Relaxed structures: CaF2

In CaF2, every Ca atom was replaced by Mg, Hg or Pb. Each began in the structure of CaF2, and the atoms and the lattice relaxed within its symmetry.

CaF2 (Fm-3m), relaxed in PW91 (GPAW):
{"group": "Fm-3m", "cell": {"a": 5.5}, "sites": [["Ca", "4a", 0, 0, 0], ["F", "8c", 0.25, 0.25, 0.25]]}

CaF2 (Fm-3m), relaxed in rSCAN (GPAW):
{"group": "Fm-3m", "cell": {"a": 5.416}, "sites": [["Ca", "4a", 0, 0, 0], ["F", "8c", 0.25, 0.25, 0.25]]}

MgF2 (Fm-3m), unstable to distortion according to a learned potential, relaxed in PW91 (GPAW):
{"group": "Fm-3m", "cell": {"a": 4.987}, "sites": [["F", "8c", 0.25, 0.25, 0.25], ["Mg", "4a", 0, 0, 0]]}

HgF2 (Fm-3m), relaxed in PBE (ABINIT):
{"group": "Fm-3m", "cell": {"a": 5.635}, "sites": [["F", "8c", 0.25, 0.25, 0.25], ["Hg", "4a", 0, 0, 0]]}

HgF2 (Fm-3m), relaxed in PW91 (GPAW):
{"group": "Fm-3m", "cell": {"a": 5.634}, "sites": [["F", "8c", 0.25, 0.25, 0.25], ["Hg", "4a", 0, 0, 0]]}

PbF2 (Fm-3m), relaxed in PW91 (GPAW):
{"group": "Fm-3m", "cell": {"a": 5.977}, "sites": [["F", "8c", 0.25, 0.25, 0.25], ["Pb", "4a", 0, 0, 0]]}

PbF2 (Fm-3m), relaxed in rSCAN (GPAW):
{"group": "Fm-3m", "cell": {"a": 5.891}, "sites": [["F", "8c", 0.25, 0.25, 0.25], ["Pb", "4a", 0, 0, 0]]}
